Relaxed structures: Au7In6Sb2

One point defect at a time was put into Au7In6Sb2: In vacancy (site 3 of 3); Au vacancy (site 2 of 4); O interstitial. The perfect cell has 45 atoms. Its lattice was held, and the atoms relaxed.

Au7In6Sb2 (P-3m1), relaxed in PBEsol:
{"group": "P-3m1", "cell": {"a": 4.572, "c": 18.747}, "sites": [["Au", "1b", 0, 0, 0.5], ["Au", "2d", "1/3", "2/3", 0.249], ["Au", "2d", "1/3", "2/3", 0.5574], ["Au", "2d", "1/3", "2/3", 0.9004], ["In", "2d", "1/3", "2/3", 0.0539], ["In", "2d", "1/3", "2/3", 0.4005], ["In", "2d", "1/3", "2/3", 0.7061], ["Sb", "2c", 0, 0, 0.1768]]}

A neutral In vacancy (site 3 of 3) in Au7In6Sb2 (P-3m1), 45-atom cell, relaxed in r2SCAN:
{"group": "P31m", "cell": {"a": 7.934, "c": 19.188}, "sites": [["Au", "1a", 0, 0, 0.2357], ["Au", "1a", 0, 0, 0.5409], ["Au", "1a", 0, 0, 0.897], ["Au", "2b", "1/3", "2/3", 0.2584], ["Au", "2b", "1/3", "2/3", 0.5615], ["Au", "2b", "1/3", "2/3", 0.9046], ["Au", "3c", 0, 0.3051, 0.4403], ["Au", "3c", 0, 0.3273, 0.7471], ["Au", "3c", 0, 0.3326, 0.0994], ["Au", "3c", 0, 0.6544, 0.4967], ["In", "1a", 0, 0, 0.0544], ["In", "1a", 0, 0, 0.6962], ["In", "2b", "1/3", "2/3", 0.0547], ["In", "2b", "1/3", "2/3", 0.407], ["In", "2b", "1/3", "2/3", 0.7064], ["In", "3c", 0, 0.3116, 0.299], ["In", "3c", 0, 0.3259, 0.5964], ["In", "3c", 0, 0.3291, 0.9472], ["Sb", "3c", 0, 0.6471, 0.1826], ["Sb", "3c", 0, 0.6594, 0.8213]]}

A neutral In vacancy (site 3 of 3) in Au7In6Sb2 (P-3m1), 45-atom cell, relaxed in PBEsol:
{"group": "P31m", "cell": {"a": 7.918, "c": 18.747}, "sites": [["Au", "1a", 0, 0, 0.2287], ["Au", "1a", 0, 0, 0.5353], ["Au", "1a", 0, 0, 0.8925], ["Au", "2b", "1/3", "2/3", 0.2566], ["Au", "2b", "1/3", "2/3", 0.5615], ["Au", "2b", "1/3", "2/3", 0.904], ["Au", "3c", 0, 0.3071, 0.4418], ["Au", "3c", 0, 0.3259, 0.75], ["Au", "3c", 0, 0.3286, 0.1016], ["Au", "3c", 0, 0.6523, 0.4969], ["In", "1a", 0, 0, 0.0523], ["In", "1a", 0, 0, 0.6966], ["In", "2b", "1/3", "2/3", 0.0562], ["In", "2b", "1/3", "2/3", 0.4065], ["In", "2b", "1/3", "2/3", 0.7085], ["In", "3c", 0, 0.3086, 0.2973], ["In", "3c", 0, 0.3238, 0.5971], ["In", "3c", 0, 0.3279, 0.947], ["Sb", "3c", 0, 0.6453, 0.1804], ["Sb", "3c", 0, 0.658, 0.8235]]}

A neutral Au vacancy (site 2 of 4) in Au7In6Sb2 (P-3m1), 45-atom cell, relaxed in r2SCAN:
{"group": "P31m", "cell": {"a": 7.934, "c": 19.188}, "sites": [["Au", "1a", 0, 0, 0.1007], ["Au", "1a", 0, 0, 0.7428], ["Au", "2b", "1/3", "2/3", 0.0992], ["Au", "2b", "1/3", "2/3", 0.4394], ["Au", "2b", "1/3", "2/3", 0.7482], ["Au", "3c", 0, 0.3186, 0.491], ["Au", "3c", 0, 0.6647, 0.5564], ["Au", "3c", 0, 0.6659, 0.9021], ["Au", "3c", 0, 0.6707, 0.2544], ["In", "1a", 0, 0, 0.3057], ["In", "1a", 0, 0, 0.5905], ["In", "1a", 0, 0, 0.9471], ["In", "2b", "1/3", "2/3", 0.2965], ["In", "2b", "1/3", "2/3", 0.5972], ["In", "2b", "1/3", "2/3", 0.9473], ["In", "3c", 0, 0.6656, 0.7028], ["In", "3c", 0, 0.6674, 0.0546], ["In", "3c", 0, 0.6988, 0.4065], ["Sb", "3c", 0, 0.3319, 0.8214], ["Sb", "3c", 0, 0.3344, 0.1824]]}

A neutral Au vacancy (site 2 of 4) in Au7In6Sb2 (P-3m1), 45-atom cell, relaxed in PBEsol:
{"group": "P31m", "cell": {"a": 7.918, "c": 18.747}, "sites": [["Au", "1a", 0, 0, 0.1029], ["Au", "1a", 0, 0, 0.7447], ["Au", "2b", "1/3", "2/3", 0.1011], ["Au", "2b", "1/3", "2/3", 0.4417], ["Au", "2b", "1/3", "2/3", 0.7513], ["Au", "3c", 0, 0.3204, 0.4924], ["Au", "3c", 0, 0.6627, 0.5555], ["Au", "3c", 0, 0.6655, 0.9001], ["Au", "3c", 0, 0.6691, 0.2517], ["In", "1a", 0, 0, 0.3024], ["In", "1a", 0, 0, 0.5883], ["In", "1a", 0, 0, 0.9467], ["In", "2b", "1/3", "2/3", 0.2961], ["In", "2b", "1/3", "2/3", 0.5986], ["In", "2b", "1/3", "2/3", 0.9469], ["In", "3c", 0, 0.666, 0.7042], ["In", "3c", 0, 0.6676, 0.0551], ["In", "3c", 0, 0.6989, 0.4052], ["Sb", "3c", 0, 0.3309, 0.8227], ["Sb", "3c", 0, 0.3351, 0.18]]}

A neutral O interstitial in Au7In6Sb2 (P-3m1), 45-atom cell, relaxed in r2SCAN:
46
Lattice="6.8714 3.9672 0 6.8714 -3.9672 0 0 0 -19.1883" pbc="T T T"
In 6.986 -1.392 -18.272
In 11.452 -1.194 -18.272
In 9.047 2.575 -18.272
Au 4.581 -2.597 -17.345
Au 2.336 1.293 -17.344
Au 6.826 1.293 -17.344
Sb 4.581 -0.004 -16.393
Sb 9.162 -0.002 -15.791
Sb 6.871 3.965 -15.791
Au 7.29 -1.565 -14.261
Au 11.452 -0.835 -14.26
O 4.581 0.003 -14.303
Au 8.743 2.402 -14.261
In 4.581 -2.146 -13.517
In 2.719 1.076 -13.519
In 6.442 1.076 -13.519
In 7.043 -1.419 -11.463
In 11.452 -1.121 -11.463
In 8.99 2.548 -11.463
Au 4.581 -2.453 -10.738
Au 2.454 1.23 -10.74
Au 6.708 1.23 -10.74
Au 6.872 -3.965 -9.759
Au 9.161 0.002 -9.759
Au 4.581 0.003 -9.333
Au 6.967 -1.376 -8.478
Au 11.452 -1.209 -8.478
Au 9.066 2.591 -8.478
In 4.581 -2.557 -7.725
In 2.365 1.281 -7.726
In 6.797 1.281 -7.726
In 6.923 -1.352 -5.683
In 11.452 -1.263 -5.684
In 9.11 2.615 -5.683
Au 4.581 -2.588 -4.873
Au 2.34 1.293 -4.874
Au 6.821 1.293 -4.874
Sb 4.581 0 -3.413
Sb 9.162 -0.001 -3.413
Sb 6.871 3.966 -3.413
Au 6.902 -1.341 -1.951
Au 11.452 -1.289 -1.95
Au 9.131 2.626 -1.951
In 4.581 -2.594 -1.077
In 2.336 1.294 -1.077
In 6.826 1.294 -1.077

A neutral O interstitial in Au7In6Sb2 (P-3m1), 45-atom cell, relaxed in PBEsol:
46
Lattice="6.8573 3.9591 0 6.8573 -3.9591 0 0 0 -18.7472" pbc="T T T"
In 6.955 -1.375 -17.839
In 11.429 -1.206 -17.839
In 9.045 2.585 -17.839
Au 4.572 -2.596 -16.91
Au 2.321 1.3 -16.909
Au 6.822 1.3 -16.909
Sb 4.572 0.001 -15.984
Sb 6.856 -3.958 -15.476
Sb 9.144 0.001 -15.476
Au 7.256 -1.549 -14.009
Au 11.429 -0.862 -14.008
Au 8.745 2.41 -14.009
O 4.572 -0.002 -13.884
In 4.572 -2.18 -13.235
In 2.685 1.088 -13.233
In 6.458 1.088 -13.233
In 7.01 -1.409 -11.224
In 11.429 -1.145 -11.223
In 8.99 2.55 -11.224
Au 4.572 -2.483 -10.469
Au 2.422 1.239 -10.468
Au 6.721 1.239 -10.468
Au 9.143 -0.001 -9.501
Au 6.857 3.958 -9.501
Au 4.572 -0.001 -9.162
Au 6.927 -1.361 -8.306
Au 11.429 -1.24 -8.306
Au 9.073 2.598 -8.306
In 4.572 -2.581 -7.533
In 2.337 1.289 -7.532
In 6.806 1.289 -7.532
In 6.891 -1.338 -5.529
In 11.429 -1.281 -5.528
In 9.11 2.621 -5.529
Au 4.572 -2.6 -4.703
Au 2.319 1.301 -4.702
Au 6.824 1.301 -4.702
Sb 6.857 -3.958 -3.33
Sb 4.572 0 -3.323
Sb 9.143 0.001 -3.33
Au 6.875 -1.329 -1.945
Au 11.429 -1.298 -1.945
Au 9.125 2.63 -1.945
In 4.572 -2.6 -1.06
In 2.319 1.302 -1.059
In 6.824 1.302 -1.059
